Relaxed structures: SrNdZnTaO6

In SrNdZnTaO6, every Sr atom was replaced by Ca or Pb. Each began in the structure of SrNdZnTaO6, and the atoms and the lattice relaxed within its symmetry.

CaNdZnTaO6 (F-43m), held on the lattice of SrNdZnTaO6, spin-polarized, relaxed in PBE (VASP):
{"group": "F-43m", "cell": {"a": 8.044}, "sites": [["Ca", "4d", 0.25, 0.25, 0.75], ["Nd", "4c", 0.25, 0.25, 0.25], ["O", "24f", 0, 0, 0.2542], ["Ta", "4b", 0, 0, 0.5], ["Zn", "4a", 0, 0, 0]]}
